Relaxed structures: Ga5AlAs6

Biaxial strain was applied to Ga5AlAs6 in the (0001) plane. Positive strain is tensile. Indices refer to the conventional cell of the ordered crystal (P3m1). On the cubic axes of the simpler crystal in which Al and Ga aren't told apart, (0001) is of the type {111}. The atoms and the rest of the lattice relaxed, so that the only stress is the imposed one.

Ga5AlAs6 (P3m1), relaxed in PBEsol (VASP):
{"group": "P3m1", "cell": {"a": 4.007, "c": 19.604}, "sites": [["Al", "1b", "1/3", "2/3", 0.6665], ["As", "1a", 0, 0, 0.1251], ["As", "1a", 0, 0, 0.6249], ["As", "1b", "1/3", "2/3", 0.2916], ["As", "1b", "1/3", "2/3", 0.7919], ["As", "1c", "2/3", "1/3", 0.4581], ["As", "1c", "2/3", "1/3", 0.9586], ["Ga", "1a", 0, 0, 0.0001], ["Ga", "1a", 0, 0, 0.4997], ["Ga", "1b", "1/3", "2/3", 0.1666], ["Ga", "1c", "2/3", "1/3", 0.3332], ["Ga", "1c", "2/3", "1/3", 0.8337]]}

Ga5AlAs6 (P3m1), -2.4% biaxial strain in the (0001) plane, relaxed in PBEsol (VASP):
{"group": "P3m1", "cell": {"a": 3.911, "c": 19.833}, "sites": [["Al", "1b", "1/3", "2/3", 0.6674], ["As", "1a", 0, 0, 0.1243], ["As", "1a", 0, 0, 0.6238], ["As", "1b", "1/3", "2/3", 0.2907], ["As", "1b", "1/3", "2/3", 0.7912], ["As", "1c", "2/3", "1/3", 0.4572], ["As", "1c", "2/3", "1/3", 0.9579], ["Ga", "1a", 0, 0, 0.0011], ["Ga", "1a", 0, 0, 0.5004], ["Ga", "1b", "1/3", "2/3", 0.1675], ["Ga", "1c", "2/3", "1/3", 0.334], ["Ga", "1c", "2/3", "1/3", 0.8348]]}

Ga5AlAs6 (P3m1), -1.2% biaxial strain in the (0001) plane, relaxed in PBEsol (VASP):
{"group": "P3m1", "cell": {"a": 3.959, "c": 19.716}, "sites": [["Al", "1b", "1/3", "2/3", 0.6669], ["As", "1a", 0, 0, 0.1247], ["As", "1a", 0, 0, 0.6244], ["As", "1b", "1/3", "2/3", 0.2912], ["As", "1b", "1/3", "2/3", 0.7915], ["As", "1c", "2/3", "1/3", 0.4577], ["As", "1c", "2/3", "1/3", 0.9582], ["Ga", "1a", 0, 0, 0.0005], ["Ga", "1a", 0, 0, 0.5001], ["Ga", "1b", "1/3", "2/3", 0.167], ["Ga", "1c", "2/3", "1/3", 0.3335], ["Ga", "1c", "2/3", "1/3", 0.8342]]}

Ga5AlAs6 (P3m1), +1.2% biaxial strain in the (0001) plane, relaxed in PBEsol (VASP):
{"group": "P3m1", "cell": {"a": 4.055, "c": 19.496}, "sites": [["Al", "1b", "1/3", "2/3", 0.666], ["As", "1a", 0, 0, 0.1255], ["As", "1a", 0, 0, 0.6255], ["As", "1b", "1/3", "2/3", 0.292], ["As", "1b", "1/3", "2/3", 0.7922], ["As", "1c", "2/3", "1/3", 0.4585], ["As", "1c", "2/3", "1/3", 0.959], ["Ga", "1a", 0, 0, 0.4994], ["Ga", "1a", 0, 0, 0.9996], ["Ga", "1b", "1/3", "2/3", 0.1662], ["Ga", "1c", "2/3", "1/3", 0.3328], ["Ga", "1c", "2/3", "1/3", 0.8333]]}

Ga5AlAs6 (P3m1), +2.4% biaxial strain in the (0001) plane, relaxed in PBEsol (VASP):
{"group": "P3m1", "cell": {"a": 4.103, "c": 19.39}, "sites": [["Al", "1b", "1/3", "2/3", 0.6656], ["As", "1a", 0, 0, 0.1258], ["As", "1a", 0, 0, 0.626], ["As", "1b", "1/3", "2/3", 0.2924], ["As", "1b", "1/3", "2/3", 0.7926], ["As", "1c", "2/3", "1/3", 0.459], ["As", "1c", "2/3", "1/3", 0.9593], ["Ga", "1a", 0, 0, 0.4991], ["Ga", "1a", 0, 0, 0.9992], ["Ga", "1b", "1/3", "2/3", 0.1658], ["Ga", "1c", "2/3", "1/3", 0.3324], ["Ga", "1c", "2/3", "1/3", 0.8328]]}

Ga5AlAs6 (P3m1), +2.4% biaxial strain in the (0001) plane, other dimensions held, relaxed in PBEsol (VASP):
{"group": "P3m1", "cell": {"a": 4.103, "c": 19.604}, "sites": [["Al", "1b", "1/3", "2/3", 0.6659], ["As", "1a", 0, 0, 0.1255], ["As", "1a", 0, 0, 0.6256], ["As", "1b", "1/3", "2/3", 0.2921], ["As", "1b", "1/3", "2/3", 0.7923], ["As", "1c", "2/3", "1/3", 0.4587], ["As", "1c", "2/3", "1/3", 0.959], ["Ga", "1a", 0, 0, 0.4994], ["Ga", "1a", 0, 0, 0.9995], ["Ga", "1b", "1/3", "2/3", 0.1661], ["Ga", "1c", "2/3", "1/3", 0.3327], ["Ga", "1c", "2/3", "1/3", 0.8331]]}
